Relaxed structures: MgCdZn5O7

One point defect at a time was put into MgCdZn5O7: O vacancy (site 2 of 7); Cd-on-Zn antisite (site 3 of 5). The perfect cell has 42 atoms. Its lattice was held, and the atoms relaxed.

A neutral O vacancy (site 2 of 7) in MgCdZn5O7 (R3m), 42-atom cell, relaxed in HSE06:
41
Lattice="4.9007 2.8294 0 0 5.6588 0 0 -1.8863 18.8878" pbc="T T T"
O 1.634 2.832 1.898
O 4.898 2.828 1.898
O 3.27 5.657 1.898
Zn 1.634 0.942 2.569
Zn 0 3.772 2.576
Zn 3.267 3.772 2.576
O 1.634 0.942 4.545
O 0 3.772 4.55
O 3.267 3.772 4.55
Mg 0.001 1.886 5.184
Mg 3.267 1.886 5.184
Mg 1.634 4.716 5.187
O 0.001 1.886 7.143
O 3.267 1.886 7.143
O 1.634 4.716 7.148
Cd 1.634 2.828 8.167
Cd 4.898 2.83 8.166
Cd 3.269 5.66 8.166
O 1.634 2.82 10.372
O 4.892 2.835 10.372
O 3.276 5.664 10.372
Zn 1.634 0.927 11.041
Zn 0.015 3.782 11.041
Zn 3.253 3.782 11.041
O 1.634 0.908 13.021
O 0.031 3.791 13.021
O 3.236 3.791 13.021
Zn 0 1.887 13.624
Zn 3.267 1.887 13.624
Zn 1.634 4.716 13.856
O 0 1.887 15.605
O 3.267 1.887 15.605
Zn 0.081 -0.047 16.173
Zn 1.634 2.924 16.173
Zn 3.186 5.612 16.173
O 0.015 -0.009 18.145
O 1.634 2.846 18.145
O 3.252 5.65 18.145
Zn 1.634 0.954 18.81
Zn 3.277 3.766 18.81
Zn 4.891 6.596 18.81

A neutral O vacancy (site 2 of 7) in MgCdZn5O7 (R3m), 42-atom cell, relaxed in PBEsol:
41
Lattice="4.8804 2.8177 0 0 5.6354 0 0 -1.8785 18.8271" pbc="T T T"
O 1.627 2.822 1.866
O 4.877 2.816 1.866
O 3.257 5.634 1.866
Zn 1.627 0.939 2.536
Zn 0.001 3.757 2.548
Zn 3.253 3.757 2.548
O 1.627 0.938 4.504
O 0.001 3.758 4.511
O 3.253 3.758 4.511
Mg 0.001 1.878 5.153
Mg 3.253 1.878 5.153
Mg 1.627 4.697 5.158
O 0.001 1.878 7.119
O 3.253 1.878 7.119
O 1.627 4.697 7.127
Cd 1.627 2.815 8.172
Cd 4.877 2.819 8.172
Cd 3.257 5.637 8.172
O 1.627 2.803 10.374
O 4.868 2.825 10.374
O 3.266 5.642 10.374
Zn 1.627 0.917 11.036
Zn 0.019 3.768 11.036
Zn 3.234 3.768 11.036
O 1.627 0.888 13.011
O 0.044 3.782 13.011
O 3.21 3.782 13.011
Zn 0 1.878 13.589
Zn 3.254 1.878 13.589
Zn 1.627 4.696 13.887
O 0 1.878 15.563
O 3.254 1.878 15.563
Zn 0.111 -0.064 16.096
Zn 1.627 2.946 16.096
Zn 3.143 5.571 16.096
O 0.02 -0.011 18.061
O 1.627 2.841 18.061
O 3.234 5.624 18.061
Zn 1.627 0.957 18.724
Zn 3.269 3.748 18.724
Zn 4.865 6.566 18.724

A neutral O vacancy (site 2 of 7) in MgCdZn5O7 (R3m), 42-atom cell, relaxed in r2SCAN:
41
Lattice="4.8837 2.8196 0 0 5.6392 0 0 -1.8797 18.8553" pbc="T T T"
O 1.628 2.823 1.872
O 4.88 2.818 1.872
O 3.259 5.637 1.872
Zn 1.628 0.939 2.543
Zn 0 3.76 2.554
Zn 3.255 3.76 2.554
O 1.628 0.939 4.514
O 0.001 3.76 4.521
O 3.255 3.76 4.521
Mg 0.001 1.879 5.16
Mg 3.255 1.879 5.16
Mg 1.628 4.7 5.164
O 0.001 1.88 7.119
O 3.255 1.88 7.119
O 1.628 4.7 7.126
Cd 1.628 2.817 8.176
Cd 4.88 2.821 8.176
Cd 3.259 5.641 8.176
O 1.628 2.805 10.387
O 4.871 2.827 10.387
O 3.268 5.646 10.387
Zn 1.628 0.918 11.053
Zn 0.019 3.771 11.053
Zn 3.237 3.771 11.053
O 1.628 0.891 13.027
O 0.043 3.784 13.027
O 3.213 3.784 13.027
Zn 0 1.88 13.61
Zn 3.256 1.88 13.61
Zn 1.628 4.699 13.906
O 0 1.88 15.586
O 3.256 1.88 15.586
Zn 0.108 -0.063 16.126
Zn 1.628 2.945 16.126
Zn 3.148 5.577 16.126
O 0.019 -0.011 18.092
O 1.628 2.841 18.092
O 3.237 5.628 18.092
Zn 1.628 0.957 18.758
Zn 3.271 3.751 18.758
Zn 4.869 6.57 18.758

A neutral O vacancy (site 2 of 7) in MgCdZn5O7 (R3m), 42-atom cell, relaxed in r2SCAN+D3(BJ)-ATM:
41
Lattice="4.8713 2.8125 0 0 5.6249 0 0 -1.875 18.8161" pbc="T T T"
O 1.624 2.816 1.866
O 4.867 2.811 1.866
O 3.251 5.623 1.866
Zn 1.624 0.937 2.536
Zn 0.001 3.75 2.547
Zn 3.247 3.75 2.547
O 1.624 0.937 4.503
O 0.001 3.75 4.511
O 3.247 3.75 4.511
Mg 0.001 1.874 5.148
Mg 3.247 1.874 5.148
Mg 1.624 4.689 5.153
O 0.001 1.875 7.102
O 3.247 1.875 7.102
O 1.624 4.688 7.11
Cd 1.624 2.81 8.161
Cd 4.868 2.814 8.161
Cd 3.251 5.626 8.161
O 1.624 2.797 10.367
O 4.858 2.82 10.367
O 3.261 5.632 10.367
Zn 1.624 0.914 11.034
Zn 0.02 3.761 11.034
Zn 3.228 3.761 11.034
O 1.624 0.885 13.003
O 0.045 3.776 13.004
O 3.203 3.776 13.004
Zn 0 1.875 13.583
Zn 3.248 1.875 13.583
Zn 1.624 4.687 13.889
O 0 1.875 15.556
O 3.247 1.875 15.556
Zn 0.116 -0.067 16.089
Zn 1.624 2.946 16.089
Zn 3.132 5.558 16.089
O 0.02 -0.012 18.05
O 1.624 2.836 18.05
O 3.228 5.613 18.05
Zn 1.624 0.956 18.716
Zn 3.264 3.741 18.716
Zn 4.855 6.553 18.716

A neutral Cd-on-Zn antisite (site 3 of 5) in MgCdZn5O7 (R3m), 42-atom cell, relaxed in HSE06:
42
Lattice="4.9007 2.8294 0 0 5.6588 0 0 -1.8863 18.8878" pbc="T T T"
Zn 0.008 0.005 0.003
Zn 1.634 2.82 0.003
Zn 3.259 5.663 0.003
O 0.002 0.001 1.964
O 1.634 2.828 1.964
O 3.265 5.66 1.964
Zn 1.634 0.944 2.613
Zn 3.268 3.772 2.607
Zn 4.9 6.602 2.607
O 1.634 0.944 4.572
O 3.268 3.772 4.568
O 4.9 6.601 4.568
Mg 3.268 1.887 5.179
Mg 1.634 4.715 5.171
Mg 4.9 4.716 5.179
O 0 1.886 7.122
O 3.268 1.886 7.122
O 1.634 4.715 7.11
Cd 0.005 -0.003 8.112
Cd 1.634 2.834 8.112
Cd 3.262 5.656 8.112
O 0.019 -0.011 10.298
O 1.634 2.851 10.298
O 3.248 5.648 10.298
Zn 1.634 0.969 10.935
Zn 3.289 3.76 10.935
Zn 4.879 6.589 10.935
O 1.634 1.096 12.89
O 3.399 3.696 12.89
O 4.769 6.526 12.89
Zn 0 1.886 13.623
Zn 3.267 1.886 13.623
Cd 1.634 4.716 13.602
O 0 1.886 15.602
O 3.267 1.886 15.602
O 1.634 4.716 15.761
Zn 1.634 2.807 16.292
Zn 4.881 2.841 16.292
Zn 3.287 5.67 16.292
O 1.634 2.817 18.254
O 4.89 2.836 18.254
O 3.278 5.665 18.254

A neutral Cd-on-Zn antisite (site 3 of 5) in MgCdZn5O7 (R3m), 42-atom cell, relaxed in PBEsol:
42
Lattice="4.8804 2.8177 0 0 5.6354 0 0 -1.8785 18.8271" pbc="T T T"
O 0.002 0 1.947
O 1.627 2.816 1.947
O 3.251 5.636 1.947
Zn 1.627 0.94 2.591
Zn 3.255 3.756 2.584
Zn 4.879 6.574 2.584
O 1.627 0.941 4.538
O 3.255 3.756 4.534
O 4.879 6.574 4.534
Mg 3.254 1.879 5.148
Mg 1.627 4.695 5.139
Mg 4.88 4.696 5.148
O 3.254 1.878 7.094
O 1.627 4.695 7.081
O 4.88 4.696 7.094
Cd 0.005 -0.003 8.108
Cd 1.627 2.822 8.108
Cd 3.248 5.632 8.108
O 0.02 -0.011 10.286
O 1.627 2.841 10.286
O 3.234 5.624 10.286
Zn 1.627 0.963 10.91
Zn 3.274 3.745 10.909
Zn 4.86 6.563 10.909
O 1.627 1.1 12.855
O 3.393 3.677 12.855
O 4.741 6.494 12.855
Zn 0 1.879 13.593
Zn 3.254 1.879 13.593
Cd 1.627 4.696 13.562
O 0 1.879 15.558
O 3.254 1.879 15.558
O 1.627 4.696 15.721
Zn 1.627 2.794 16.239
Zn 4.86 2.83 16.239
Zn 3.274 5.647 16.239
O 1.627 2.804 18.193
O 4.869 2.824 18.193
O 3.265 5.642 18.193
Zn 1.627 0.929 18.821
Zn 0.01 3.762 18.821
Zn 3.244 3.762 18.821

A neutral Cd-on-Zn antisite (site 3 of 5) in MgCdZn5O7 (R3m), 42-atom cell, relaxed in r2SCAN:
42
Lattice="4.8837 2.8196 0 0 5.6392 0 0 -1.8797 18.8553" pbc="T T T"
O 0.003 0.001 1.951
O 1.628 2.818 1.951
O 3.253 5.64 1.951
Zn 1.628 0.941 2.596
Zn 3.257 3.759 2.589
Zn 4.883 6.578 2.589
O 1.628 0.941 4.547
O 3.257 3.759 4.543
O 4.882 6.578 4.543
Mg 1.628 4.698 5.146
Mg 3.256 1.88 5.155
Mg 4.883 4.7 5.155
O 3.256 1.88 7.094
O 1.628 4.699 7.081
O 4.883 4.699 7.094
Cd 0.005 -0.003 8.113
Cd 1.628 2.824 8.113
Cd 3.251 5.636 8.113
O 0.021 -0.012 10.301
O 1.628 2.844 10.301
O 3.235 5.627 10.301
Zn 1.628 0.966 10.929
Zn 3.278 3.747 10.929
Zn 4.861 6.566 10.929
O 1.628 1.104 12.875
O 3.398 3.677 12.874
O 4.741 6.497 12.874
Zn 0 1.88 13.615
Zn 3.256 1.88 13.615
Cd 1.628 4.699 13.584
O 0 1.88 15.582
O 3.256 1.88 15.582
O 1.628 4.699 15.749
Zn 1.628 2.796 16.267
Zn 4.863 2.832 16.268
Zn 3.277 5.651 16.268
O 1.628 2.806 18.222
O 4.872 2.826 18.222
O 3.268 5.646 18.222
Zn 0.01 -1.874 18.852
Zn 1.628 0.929 18.852
Zn 3.246 3.765 18.852

A neutral Cd-on-Zn antisite (site 3 of 5) in MgCdZn5O7 (R3m), 42-atom cell, relaxed in r2SCAN+D3(BJ)-ATM:
42
Lattice="4.8713 2.8125 0 0 5.6249 0 0 -1.875 18.8161" pbc="T T T"
O 0.003 0.001 1.947
O 1.624 2.811 1.947
O 3.245 5.626 1.947
Zn 1.624 0.939 2.591
Zn 3.249 3.749 2.584
Zn 4.87 6.562 2.584
O 1.624 0.939 4.538
O 3.249 3.749 4.533
O 4.87 6.562 4.533
Mg 3.248 1.875 5.143
Mg 1.624 4.687 5.134
Mg 4.871 4.688 5.143
O 3.248 1.875 7.078
O 1.624 4.687 7.065
O 4.871 4.688 7.078
Cd 0.005 -0.003 8.097
Cd 1.624 2.817 8.097
Cd 3.242 5.622 8.097
O 0.021 -0.012 10.279
O 1.624 2.837 10.279
O 3.227 5.613 10.279
Zn 1.624 0.963 10.906
Zn 3.27 3.737 10.906
Zn 4.849 6.55 10.906
O 1.624 1.103 12.847
O 3.39 3.668 12.847
O 4.729 6.48 12.847
Zn 0 1.875 13.588
Zn 3.248 1.875 13.588
Cd 1.624 4.688 13.555
O 0 1.875 15.55
O 3.248 1.875 15.55
O 1.624 4.688 15.716
Zn 1.624 2.788 16.234
Zn 4.85 2.825 16.234
Zn 3.268 5.637 16.234
O 1.624 2.798 18.184
O 4.859 2.819 18.185
O 3.26 5.632 18.185
Zn 0.01 -1.869 18.813
Zn 1.624 0.926 18.813
Zn 3.238 3.756 18.813
